Relaxed structures: MgSc2Sn

One point defect at a time was put into MgSc2Sn: Sn vacancy; Mg-on-Sn antisite; Sc-on-Sn antisite. The perfect cell has 32 atoms. Its lattice was held, and the atoms relaxed.

MgSc2Sn (P4/mmm), relaxed in PBEsol:
{"group": "P4/mmm", "cell": {"a": 4.496, "c": 4.268}, "sites": [["Mg", "1a", 0, 0, 0], ["Sc", "2e", 0, 0.5, 0.5], ["Sn", "1c", 0.5, 0.5, 0]]}

MgSc2Sn (P4/mmm), relaxed in r2SCAN+D3(BJ):
{"group": "P4/mmm", "cell": {"a": 4.505, "c": 4.284}, "sites": [["Mg", "1a", 0, 0, 0], ["Sc", "2e", 0, 0.5, 0.5], ["Sn", "1c", 0.5, 0.5, 0]]}

A neutral Sn vacancy in MgSc2Sn (P4/mmm), 32-atom cell, relaxed in r2SCAN:
{"group": "I4/mmm", "cell": {"a": 9.079, "c": 17.241}, "sites": [["Mg", "8f", 0.25, 0.25, 0.25], ["Mg", "8h", 0.2499, 0.2499, 0], ["Sc", "16n", 0, 0.249, 0.126], ["Sc", "16n", 0, 0.2528, 0.3754], ["Sn", "2a", 0, 0, 0], ["Sn", "4c", 0, 0.5, 0], ["Sn", "4d", 0, 0.5, 0.25], ["Sn", "4e", 0, 0, 0.2541]]}

A neutral Sn vacancy in MgSc2Sn (P4/mmm), 32-atom cell, relaxed in PBEsol:
{"group": "I4/mmm", "cell": {"a": 8.991, "c": 17.071}, "sites": [["Mg", "8f", 0.25, 0.25, 0.25], ["Mg", "8h", 0.2491, 0.2491, 0.5], ["Sc", "16n", 0, 0.2491, 0.1258], ["Sc", "16n", 0, 0.2528, 0.3748], ["Sn", "2a", 0, 0, 0], ["Sn", "4c", 0, 0.5, 0], ["Sn", "4d", 0, 0.5, 0.25], ["Sn", "4e", 0, 0, 0.2537]]}

A neutral Sn vacancy in MgSc2Sn (P4/mmm), 32-atom cell, relaxed in r2SCAN+D3(BJ):
{"group": "I4/mmm", "cell": {"a": 9.01, "c": 17.138}, "sites": [["Mg", "8f", 0.25, 0.25, 0.25], ["Mg", "8h", 0.2498, 0.2498, 0], ["Sc", "16n", 0, 0.2492, 0.126], ["Sc", "16n", 0, 0.252, 0.3757], ["Sn", "2a", 0, 0, 0], ["Sn", "4c", 0, 0.5, 0], ["Sn", "4d", 0, 0.5, 0.25], ["Sn", "4e", 0, 0, 0.2538]]}

A neutral Mg-on-Sn antisite in MgSc2Sn (P4/mmm), 32-atom cell, relaxed in r2SCAN:
{"group": "I4/mmm", "cell": {"a": 9.079, "c": 17.241}, "sites": [["Mg", "2b", 0, 0, 0.5], ["Mg", "8f", 0.25, 0.25, 0.25], ["Mg", "8h", 0.2473, 0.2473, 0.5], ["Sc", "16n", 0, 0.2481, 0.1257], ["Sc", "16n", 0, 0.2515, 0.3751], ["Sn", "2a", 0, 0, 0], ["Sn", "4c", 0, 0.5, 0], ["Sn", "4d", 0, 0.5, 0.25], ["Sn", "4e", 0, 0, 0.2506]]}

A neutral Mg-on-Sn antisite in MgSc2Sn (P4/mmm), 32-atom cell, relaxed in PBEsol:
{"group": "I4/mmm", "cell": {"a": 8.991, "c": 17.071}, "sites": [["Mg", "2b", 0, 0, 0.5], ["Mg", "8f", 0.25, 0.25, 0.25], ["Mg", "8h", 0.2476, 0.2476, 0.5], ["Sc", "16n", 0, 0.248, 0.1257], ["Sc", "16n", 0, 0.2522, 0.3748], ["Sn", "2a", 0, 0, 0], ["Sn", "4c", 0, 0.5, 0], ["Sn", "4d", 0, 0.5, 0.25], ["Sn", "4e", 0, 0, 0.2511]]}

A neutral Mg-on-Sn antisite in MgSc2Sn (P4/mmm), 32-atom cell, relaxed in r2SCAN+D3(BJ):
{"group": "I4/mmm", "cell": {"a": 9.01, "c": 17.138}, "sites": [["Mg", "2b", 0, 0, 0.5], ["Mg", "8f", 0.25, 0.25, 0.25], ["Mg", "8h", 0.2474, 0.2474, 0.5], ["Sc", "16n", 0, 0.2482, 0.1257], ["Sc", "16n", 0, 0.2513, 0.3752], ["Sn", "2a", 0, 0, 0], ["Sn", "4c", 0, 0.5, 0], ["Sn", "4d", 0, 0.5, 0.25], ["Sn", "4e", 0, 0, 0.2507]]}

A neutral Sc-on-Sn antisite in MgSc2Sn (P4/mmm), 32-atom cell, relaxed in r2SCAN:
{"group": "I4/mmm", "cell": {"a": 9.079, "c": 17.241}, "sites": [["Mg", "8f", 0.25, 0.25, 0.25], ["Mg", "8h", 0.2475, 0.2475, 0.5], ["Sc", "2b", 0, 0, 0.5], ["Sc", "16n", 0, 0.2461, 0.1275], ["Sc", "16n", 0, 0.2525, 0.3756], ["Sn", "2a", 0, 0, 0], ["Sn", "4c", 0, 0.5, 0], ["Sn", "4d", 0, 0.5, 0.25], ["Sn", "4e", 0, 0, 0.2525]]}

A neutral Sc-on-Sn antisite in MgSc2Sn (P4/mmm), 32-atom cell, relaxed in PBEsol:
{"group": "I4/mmm", "cell": {"a": 8.991, "c": 17.071}, "sites": [["Mg", "8f", 0.25, 0.25, 0.25], ["Mg", "8h", 0.248, 0.248, 0.5], ["Sc", "2b", 0, 0, 0.5], ["Sc", "16n", 0, 0.246, 0.1274], ["Sc", "16n", 0, 0.2532, 0.3752], ["Sn", "2a", 0, 0, 0], ["Sn", "4c", 0, 0.5, 0], ["Sn", "4d", 0, 0.5, 0.25], ["Sn", "4e", 0, 0, 0.253]]}

A neutral Sc-on-Sn antisite in MgSc2Sn (P4/mmm), 32-atom cell, relaxed in r2SCAN+D3(BJ):
{"group": "I4/mmm", "cell": {"a": 9.01, "c": 17.138}, "sites": [["Mg", "8f", 0.25, 0.25, 0.25], ["Mg", "8h", 0.2479, 0.2479, 0.5], ["Sc", "2b", 0, 0, 0.5], ["Sc", "16n", 0, 0.2462, 0.1275], ["Sc", "16n", 0, 0.2525, 0.3756], ["Sn", "2a", 0, 0, 0], ["Sn", "4c", 0, 0.5, 0], ["Sn", "4d", 0, 0.5, 0.25], ["Sn", "4e", 0, 0, 0.2525]]}
